Relaxed structures: Ca2SiO4

In Ca2SiO4, one Ca atom in 18 was replaced by Sc or Bi. All runs used one cell of 63 atoms, in which the atoms and the lattice relaxed.

Ca2SiO4 (I4/mmm), relaxed in r2SCAN0:
{"group": "I4/mmm", "cell": {"a": 3.545, "c": 11.596}, "sites": [["Ca", "4e", 0, 0, 0.354], ["O", "4c", 0, 0.5, 0], ["O", "4e", 0, 0, 0.1549], ["Si", "2a", 0, 0, 0]]}

Sc substituting for Ca in Ca2SiO4 (I4/mmm), 1 in 18, spin-polarized, relaxed in r2SCAN:
{"group": "I4mm", "cell": {"a": 10.679, "c": 11.629}, "sites": [["Ca", "2a", 0, 0, 0.0206], ["Ca", "8c", 0.1668, 0.1668, 0.8127], ["Ca", "8c", 0.1671, 0.1671, 0.5199], ["Ca", "8d", 0, 0.3305, 0.3137], ["Ca", "8d", 0, 0.3334, 0.0202], ["O", "2a", 0, 0, 0.5035], ["O", "2a", 0, 0, 0.8215], ["O", "4b", 0, 0.5, 0.1684], ["O", "8c", 0.1652, 0.1652, 0.3222], ["O", "8c", 0.1667, 0.1667, 0.0111], ["O", "8d", 0, 0.1653, 0.1668], ["O", "8d", 0, 0.1657, 0.6641], ["O", "8d", 0, 0.3311, 0.8218], ["O", "8d", 0, 0.3348, 0.5117], ["O", "16e", 0.1665, 0.333, 0.167], ["Sc", "2a", 0, 0, 0.3226], ["Si", "2a", 0, 0, 0.6674], ["Si", "8c", 0.1661, 0.1661, 0.1666], ["Si", "8d", 0, 0.3339, 0.667]]}

Sc substituting for Ca in Ca2SiO4 (I4/mmm), 1 in 18, spin-polarized, relaxed in PBEsol:
{"group": "I4mm", "cell": {"a": 10.671, "c": 11.572}, "sites": [["Ca", "2a", 0, 0, 0.0204], ["Ca", "8c", 0.1668, 0.1668, 0.813], ["Ca", "8c", 0.1668, 0.1668, 0.5194], ["Ca", "8d", 0, 0.33, 0.3142], ["Ca", "8d", 0, 0.3337, 0.02], ["O", "2a", 0, 0, 0.5008], ["O", "2a", 0, 0, 0.8223], ["O", "4b", 0, 0.5, 0.1691], ["O", "8c", 0.1643, 0.1643, 0.323], ["O", "8c", 0.1668, 0.1668, 0.0102], ["O", "8d", 0, 0.1648, 0.1669], ["O", "8d", 0, 0.1655, 0.6635], ["O", "8d", 0, 0.3303, 0.8227], ["O", "8d", 0, 0.3353, 0.5111], ["O", "16e", 0.1664, 0.3329, 0.1673], ["Sc", "2a", 0, 0, 0.3219], ["Si", "2a", 0, 0, 0.6676], ["Si", "8c", 0.1661, 0.1661, 0.1663], ["Si", "8d", 0, 0.3339, 0.6672]]}

Sc substituting for Ca in Ca2SiO4 (I4/mmm), 1 in 18, spin-polarized, relaxed in r2SCAN+D3(BJ):
{"group": "I4mm", "cell": {"a": 10.634, "c": 11.592}, "sites": [["Ca", "2a", 0, 0, 0.0203], ["Ca", "8c", 0.1668, 0.1668, 0.813], ["Ca", "8c", 0.1671, 0.1671, 0.5196], ["Ca", "8d", 0, 0.3306, 0.314], ["Ca", "8d", 0, 0.3334, 0.02], ["O", "2a", 0, 0, 0.5032], ["O", "2a", 0, 0, 0.8219], ["O", "4b", 0, 0.5, 0.1684], ["O", "8c", 0.1652, 0.1652, 0.3226], ["O", "8c", 0.1666, 0.1666, 0.0107], ["O", "8d", 0, 0.1652, 0.1669], ["O", "8d", 0, 0.1657, 0.6641], ["O", "8d", 0, 0.3312, 0.8222], ["O", "8d", 0, 0.3348, 0.5114], ["O", "16e", 0.1665, 0.333, 0.167], ["Sc", "2a", 0, 0, 0.3223], ["Si", "2a", 0, 0, 0.6674], ["Si", "8c", 0.1661, 0.1661, 0.1666], ["Si", "8d", 0, 0.3339, 0.667]]}

Sc substituting for Ca in Ca2SiO4 (I4/mmm), 1 in 18, spin-polarized, relaxed in r2SCAN0:
{"group": "I4mm", "cell": {"a": 10.619, "c": 11.586}, "sites": [["Ca", "2a", 0, 0, 0.0209], ["Ca", "8c", 0.1667, 0.1667, 0.8124], ["Ca", "8c", 0.1674, 0.1674, 0.5203], ["Ca", "8d", 0, 0.3309, 0.3132], ["Ca", "8d", 0, 0.3333, 0.0205], ["O", "2a", 0, 0, 0.5057], ["O", "2a", 0, 0, 0.8211], ["O", "4b", 0, 0.5, 0.168], ["O", "8c", 0.1656, 0.1656, 0.3218], ["O", "8c", 0.1667, 0.1667, 0.0115], ["O", "8d", 0, 0.1656, 0.1666], ["O", "8d", 0, 0.1659, 0.6645], ["O", "8d", 0, 0.3316, 0.8214], ["O", "8d", 0, 0.3345, 0.5119], ["O", "16e", 0.1665, 0.3331, 0.1669], ["Sc", "2a", 0, 0, 0.3226], ["Si", "2a", 0, 0, 0.6667], ["Si", "8c", 0.166, 0.166, 0.1668], ["Si", "8d", 0, 0.3338, 0.6669]]}

Sc substituting for Ca in Ca2SiO4 (I4/mmm), 1 in 18, spin-polarized, relaxed in HSE06:
{"group": "I4mm", "cell": {"a": 10.682, "c": 11.615}, "sites": [["Ca", "2a", 0, 0, 0.0211], ["Ca", "8c", 0.1667, 0.1667, 0.8123], ["Ca", "8c", 0.1673, 0.1673, 0.5204], ["Ca", "8d", 0, 0.3305, 0.3132], ["Ca", "8d", 0, 0.3334, 0.0206], ["O", "2a", 0, 0, 0.5048], ["O", "2a", 0, 0, 0.8212], ["O", "4b", 0, 0.5, 0.1683], ["O", "8c", 0.1655, 0.1655, 0.3218], ["O", "8c", 0.1667, 0.1667, 0.0114], ["O", "8d", 0, 0.1655, 0.1666], ["O", "8d", 0, 0.1657, 0.6642], ["O", "8d", 0, 0.3312, 0.8214], ["O", "8d", 0, 0.3347, 0.512], ["O", "16e", 0.1665, 0.333, 0.167], ["Sc", "2a", 0, 0, 0.3231], ["Si", "2a", 0, 0, 0.6669], ["Si", "8c", 0.166, 0.166, 0.1667], ["Si", "8d", 0, 0.3338, 0.6669]]}

Bi substituting for Ca in Ca2SiO4 (I4/mmm), 1 in 18, spin-polarized, relaxed in r2SCAN:
{"group": "I4mm", "cell": {"a": 10.739, "c": 11.701}, "sites": [["Bi", "2a", 0, 0, 0.3318], ["Ca", "2a", 0, 0, 0.024], ["Ca", "8c", 0.1663, 0.1663, 0.813], ["Ca", "8c", 0.1679, 0.1679, 0.5207], ["Ca", "8d", 0, 0.3337, 0.0196], ["Ca", "8d", 0, 0.3344, 0.3118], ["O", "2a", 0, 0, 0.5216], ["O", "2a", 0, 0, 0.8246], ["O", "4b", 0, 0.5, 0.1636], ["O", "8c", 0.165, 0.165, 0.0124], ["O", "8c", 0.1768, 0.1768, 0.3199], ["O", "8d", 0, 0.1667, 0.6692], ["O", "8d", 0, 0.1681, 0.1694], ["O", "8d", 0, 0.3311, 0.5102], ["O", "8d", 0, 0.3354, 0.8205], ["O", "16e", 0.1656, 0.3331, 0.663], ["Si", "2a", 0, 0, 0.6732], ["Si", "8c", 0.1683, 0.1683, 0.1662], ["Si", "8d", 0, 0.3331, 0.6655]]}

Bi substituting for Ca in Ca2SiO4 (I4/mmm), 1 in 18, spin-polarized, relaxed in PBEsol:
{"group": "I4mm", "cell": {"a": 10.734, "c": 11.64}, "sites": [["Bi", "2a", 0, 0, 0.3302], ["Ca", "2a", 0, 0, 0.0235], ["Ca", "8c", 0.1664, 0.1664, 0.8132], ["Ca", "8c", 0.1676, 0.1676, 0.5205], ["Ca", "8d", 0, 0.3338, 0.0195], ["Ca", "8d", 0, 0.3343, 0.3121], ["O", "2a", 0, 0, 0.5213], ["O", "2a", 0, 0, 0.8258], ["O", "4b", 0, 0.5, 0.1635], ["O", "8c", 0.165, 0.165, 0.0114], ["O", "8c", 0.1766, 0.1766, 0.3208], ["O", "8d", 0, 0.1667, 0.6695], ["O", "8d", 0, 0.1681, 0.1691], ["O", "8d", 0, 0.331, 0.5094], ["O", "8d", 0, 0.3357, 0.8214], ["O", "16e", 0.1657, 0.3331, 0.663], ["Si", "2a", 0, 0, 0.6735], ["Si", "8c", 0.1683, 0.1683, 0.1661], ["Si", "8d", 0, 0.3331, 0.6656]]}

Bi substituting for Ca in Ca2SiO4 (I4/mmm), 1 in 18, spin-polarized, relaxed in r2SCAN+D3(BJ):
{"group": "I4mm", "cell": {"a": 10.694, "c": 11.66}, "sites": [["Bi", "2a", 0, 0, 0.3318], ["Ca", "2a", 0, 0, 0.0236], ["Ca", "8c", 0.1662, 0.1662, 0.8133], ["Ca", "8c", 0.1679, 0.1679, 0.5204], ["Ca", "8d", 0, 0.3337, 0.0193], ["Ca", "8d", 0, 0.3343, 0.3121], ["O", "2a", 0, 0, 0.5217], ["O", "2a", 0, 0, 0.825], ["O", "4b", 0, 0.5, 0.1637], ["O", "8c", 0.165, 0.165, 0.0119], ["O", "8c", 0.1768, 0.1768, 0.3203], ["O", "8d", 0, 0.1667, 0.6693], ["O", "8d", 0, 0.1681, 0.1693], ["O", "8d", 0, 0.3311, 0.5098], ["O", "8d", 0, 0.3354, 0.8209], ["O", "16e", 0.1657, 0.3331, 0.6631], ["Si", "2a", 0, 0, 0.6732], ["Si", "8c", 0.1683, 0.1683, 0.1662], ["Si", "8d", 0, 0.3331, 0.6655]]}
